Crystal record: SbAs3O2S4 (Cm)

SbAs3O2S4 was built from Bi2OS2 (Cmc21) by replacing Bi by As, then replacing 25% of the As by Sb in an ordered pattern.

Structure relaxed by rVV10 in our DFT code. Relaxed separately: the hybrid HSE06+D3(BJ) (our DFT code) and the machine-learned potential MACE-MPA-0+D3(BJ).

Computing times, on virtual CPUs of a shared Intel Xeon server
Method | k-points | One run
rVV10 (our DFT code) | 7×3×7 | 1.8 min on 1 CPU
r2SCAN+D3(BJ) (our DFT code) | 7×3×7 | 92 s on 1 CPU
HSE06+D3(BJ) (our DFT code) | 4×2×4 | 3.6 min on 1 CPU
HSE06+D3(BJ) (VASP) | 4×2×4 | not given
MACE-MPA-0+D3(BJ) | n/a | under 1 s on 1 CPU
One run is the wall time to compute the 10-atom cell from scratch, at fixed geometry with those k-points, plus any analysis of its bands, orbitals and charges, which differs between methods. Semilocal runs correct the energies, forces and stresses of HSE06+D3(BJ) (our DFT code) for a coarse k-mesh, and a single run's time leaves them out.

A machine-learned potential finds that this structure, once disturbed, distorts and gains at least 53 meV per atom. Spin-orbit coupling is left out of the properties listed below, though the crystal holds Sb. The formation energy's elemental references include the S8 molecule. HSE06+D3(BJ) (our DFT code): In tests on layered crystals, this functional made a layer's own lattice about 1% too small, and put the layers about 3% too close. The HSE06+D3(BJ) k-mesh is coarse, which can put its gap about 0.05 eV off. The geometry comes from the rVV10 functional, which tends to make lattice constants too large, by up to about 3%.

Method | Band gap (eV) | Formation energy (eV/atom) | Volume per atom (Å³) | Harmonic-mean electron mass (m_e)
rVV10 | 1.25 | −0.520 | 20.38 | 0.494
HSE06+D3(BJ) | 1.86 | −0.411 | 18.67 | n/a
MACE-MPA-0+D3(BJ) | n/a | −0.515 | 19.00 | n/a

In rVV10 the gap is indirect; the valence edge is mainly S p; the conduction edge is mainly As p.

At 0 K, rVV10 finds it unstable, with imaginary vibration at the zone centre (down to 124i cm⁻¹).

data_SbAs3O2S4
_symmetry_space_group_name_H-M 'Cm'
_symmetry_Int_Tables_number 8
_cell_length_a 14.906
_cell_length_b 3.592
_cell_length_c 7.614
_cell_angle_alpha 90
_cell_angle_beta 90.23
_cell_angle_gamma 90
loop_
_atom_site_label
_atom_site_fract_x
_atom_site_fract_y
_atom_site_fract_z
O1 0.9011 0 0.772
O2 0.0809 0 0.2536
S1 0.7309 0 0.0199
S2 0.2759 0 0.4688
S3 0.5721 0 0.6426
S4 0.4283 0 0.1147
Sb1 0.9642 0 0.5359
As1 0.0359 0 0.0407
As2 0.6873 0 0.3492
As3 0.3234 0 0.8735